Relaxed structures: BiSbSTe2

A second layer was laid on a sheet of BiSbSTe2, in different stackings. The atoms and the in-plane lattice relaxed, and the threefold axis kept the layers from sliding.

A sheet of BiSbSTe2, two layers, parallel, Te over S, relaxed in PBE+D3(BJ) (GPAW):
10
Lattice="4.1747 0 0 -2.0874 3.6154 0 0 0 29.8083" pbc="T T F"
Te 0 2.41 6.551
Bi 2.087 1.205 8.371
S 0 0 10.121
Sb 0 2.41 11.751
Te 2.087 1.205 13.494
Te 0 0 16.308
Bi 0 2.41 18.138
S 2.087 1.205 19.883
Sb 0 0 21.52
Te 0 2.41 23.254

A sheet of BiSbSTe2, two layers, turned 180°, Te over S, relaxed in PBE+D3(BJ) (GPAW):
10
Lattice="4.1672 0 0 -2.0836 3.6089 0 0 0 29.8083" pbc="T T F"
Te 0 2.406 6.482
Bi 2.084 1.203 8.307
S 0 0 10.058
Sb 0 2.406 11.697
Te 2.084 1.203 13.441
Te 0 0 16.359
Bi 2.084 1.203 18.193
S 0 2.406 19.945
Sb 0 0 21.585
Te 2.084 1.203 23.324
